Relaxed structures: MgMnIn4Se8

In MgMnIn4Se8, one Se atom in 16 (next to 4 In) was replaced by P or I. All runs used one cell of 28 atoms, in which the atoms and the lattice relaxed.

MgMnIn4Se8 (R3m), spin-polarized, not the ground state, relaxed in BEEF-vdW (VASP):
{"group": "R3m", "cell": {"a": 8.159, "c": 19.766}, "sites": [["In", "3a", 0, 0, 0.2388], ["In", "9b", 0.1713, 0.3426, 0.4514], ["Mg", "3a", 0, 0, 0.9999], ["Mn", "3a", 0, 0, 0.6244], ["Se", "3a", 0, 0, 0.3762], ["Se", "3a", 0, 0, 0.8653], ["Se", "9b", 0.022, 0.511, 0.37], ["Se", "9b", 0.1828, 0.3655, 0.2025]]}

P substituting for Se (next to 4 In) in MgMnIn4Se8 (R3m), 1 in 16, spin-polarized, not the ground state, relaxed in r2SCAN (our DFT code):
28
Lattice="-7.993 0 0 -3.9965 6.9222 0 0 -4.6148 -12.9384" pbc="T T T"
Mg -3.997 2.307 -12.803
Mn -7.993 0 -12.093
In -3.997 -2.307 -11.18
Se -6.156 -1.061 -10.448
Se -1.837 -1.061 -10.448
Se -7.993 2.121 -10.448
Se -3.997 2.307 -10.189
In -7.993 -2.302 -8.683
In -9.987 1.151 -8.683
In -5.999 1.151 -8.683
P -7.993 0 -7.476
Se -3.997 0.152 -7.115
Se -10.123 3.385 -7.115
Se -5.863 3.385 -7.115
Mg -7.993 4.615 -6.418
Mn -3.997 2.307 -5.592
In -7.993 0 -4.937
Se -5.838 1.244 -3.948
Se -2.155 1.244 -3.948
Se -3.997 4.434 -3.948
Se -7.993 4.615 -3.827
In -3.997 -0.058 -2.311
In -9.941 3.49 -2.311
In -6.045 3.49 -2.311
Se -3.997 2.307 -0.896
Se -7.993 2.458 -0.706
Se -9.861 5.693 -0.706
Se -6.125 5.693 -0.706

P substituting for Se (next to 4 In) in MgMnIn4Se8 (R3m), 1 in 16, spin-polarized, not the ground state, relaxed in PBEsol (our DFT code):
28
Lattice="-7.9417 0 0 -3.9709 6.8777 0 0 -4.5852 -12.847" pbc="T T T"
Mg -3.971 2.293 -12.721
Mn -7.942 0 -12
In -3.971 -2.293 -11.1
Se -6.147 -1.036 -10.403
Se -1.795 -1.036 -10.403
Se -7.942 2.073 -10.403
Se -3.971 2.293 -10.11
In -7.942 -2.286 -8.626
In -9.921 1.143 -8.626
In -5.962 1.143 -8.626
P -7.942 0 -7.429
Se -3.971 0.182 -7.029
Se -10.084 3.348 -7.029
Se -5.799 3.348 -7.029
Mg -7.942 4.585 -6.385
Mn -3.971 2.293 -5.55
In -7.942 0 -4.895
Se -5.771 1.253 -3.951
Se -2.171 1.253 -3.951
Se -3.971 4.371 -3.951
Se -7.942 4.585 -3.801
In -3.971 -0.055 -2.296
In -9.879 3.466 -2.296
In -6.004 3.466 -2.296
Se -3.971 2.293 -0.896
Se -7.942 2.47 -0.669
Se -9.773 5.643 -0.669
Se -6.11 5.643 -0.669

P substituting for Se (next to 4 In) in MgMnIn4Se8 (R3m), 1 in 16, spin-polarized, not the ground state, relaxed in BEEF-vdW (VASP):
28
Lattice="-8.1186 0 0 -4.0593 7.0309 0 0 -4.6873 -13.1404" pbc="T T T"
Mg -4.059 2.344 -13.002
Mn -8.119 0 -12.285
In -4.059 -2.344 -11.352
Se -6.267 -1.069 -10.624
Se -1.852 -1.069 -10.624
Se -8.119 2.138 -10.624
Se -4.059 2.344 -10.347
In -8.119 -2.337 -8.815
In -10.143 1.169 -8.815
In -6.094 1.169 -8.815
P -8.119 0 -7.608
Se -4.059 0.158 -7.21
Se -10.285 3.436 -7.21
Se -5.952 3.436 -7.21
Mg -8.119 4.687 -6.513
Mn -4.059 2.344 -5.679
In -8.119 0 -5.026
Se -5.916 1.272 -4.026
Se -2.203 1.272 -4.026
Se -4.059 4.487 -4.026
Se -8.119 4.687 -3.885
In -4.059 -0.059 -2.345
In -10.097 3.545 -2.345
In -6.14 3.545 -2.345
Se -4.059 2.344 -0.915
Se -8.119 2.501 -0.702
Se -10.012 5.781 -0.702
Se -6.225 5.781 -0.702

I substituting for Se (next to 4 In) in MgMnIn4Se8 (R3m), 1 in 16, spin-polarized, not the ground state, relaxed in r2SCAN (our DFT code):
28
Lattice="-8.0553 0 0 -4.0277 6.9761 0 0 -4.6507 -13.0496" pbc="T T T"
Mn -8.055 0 -12.303
In -4.028 -2.325 -11.24
Se -6.238 -1.049 -10.515
Se -1.817 -1.049 -10.515
Se -8.055 2.098 -10.515
Se -4.028 2.325 -10.516
In -8.055 -2.431 -8.946
In -10.161 1.216 -8.946
In -5.95 1.216 -8.946
Se -4.028 0.16 -7.342
Se -10.208 3.408 -7.342
Se -5.903 3.408 -7.342
I -8.055 0 -7.09
Mg -4.028 -2.325 -6.535
Mn -4.028 2.325 -5.737
Se -5.84 1.279 -4.011
Se -2.216 1.279 -4.011
Se -4.028 4.418 -4.011
Se -8.055 4.651 -3.927
In -8.055 0 -3.165
In -4.028 -0.003 -2.416
In -10.066 3.49 -2.416
In -6.044 3.49 -2.416
Se -4.028 2.325 -0.808
Se -8.055 2.484 -0.809
Se -9.932 5.734 -0.809
Se -6.179 5.734 -0.809
Mg -8.055 0 -0.059

I substituting for Se (next to 4 In) in MgMnIn4Se8 (R3m), 1 in 16, spin-polarized, not the ground state, relaxed in PBEsol (our DFT code):
28
Lattice="-8.0024 0 0 -4.0012 6.9303 0 0 -4.6202 -12.8533" pbc="T T T"
Mn -8.002 0 -12.115
In -4.001 -2.31 -11.062
Se -6.23 -1.023 -10.39
Se -1.772 -1.023 -10.39
Se -8.002 2.046 -10.39
Se -4.001 2.31 -10.347
In -8.002 -2.403 -8.797
In -10.084 1.202 -8.797
In -5.921 1.202 -8.797
Se -4.001 0.191 -7.178
Se -10.168 3.37 -7.178
Se -5.837 3.37 -7.178
I -8.002 0 -6.94
Mg -4.001 -2.31 -6.453
Mn -4.001 2.31 -5.603
Se -5.79 1.278 -4.026
Se -2.213 1.278 -4.026
Se -4.001 4.375 -4.026
Se -8.002 4.62 -3.868
In -8.002 0 -3.088
In -4.001 0.005 -2.403
In -10.007 3.463 -2.403
In -5.997 3.463 -2.403
Se -4.001 2.31 -0.827
Se -8.002 2.506 -0.761
Se -9.833 5.677 -0.761
Se -6.172 5.677 -0.761
Mg -8.002 0 -0.07

I substituting for Se (next to 4 In) in MgMnIn4Se8 (R3m), 1 in 16, spin-polarized, not the ground state, relaxed in BEEF-vdW (VASP):
28
Lattice="-8.193 0 0 -4.0965 7.0954 0 0 -4.7303 -13.2316" pbc="T T T"
Mn -8.193 0 -12.485
In -4.097 -2.365 -11.386
Se -6.362 -1.057 -10.667
Se -1.831 -1.057 -10.667
Se -8.193 2.114 -10.667
Se -4.097 2.365 -10.663
In -8.193 -2.473 -9.066
In -10.334 1.236 -9.066
In -6.052 1.236 -9.066
Se -4.097 0.168 -7.427
Se -10.387 3.464 -7.427
Se -5.999 3.464 -7.427
I -8.193 0 -7.157
Mg -4.097 -2.365 -6.629
Mn -4.097 2.365 -5.815
Se -5.918 1.314 -4.084
Se -2.275 1.314 -4.084
Se -4.097 4.468 -4.084
Se -8.193 4.73 -3.984
In -8.193 0 -3.272
In -4.097 -0.002 -2.449
In -10.24 3.549 -2.449
In -6.146 3.549 -2.449
Se -4.097 2.365 -0.824
Se -8.193 2.526 -0.808
Se -10.102 5.832 -0.808
Se -6.284 5.832 -0.808
Mg -8.193 0 -0.057
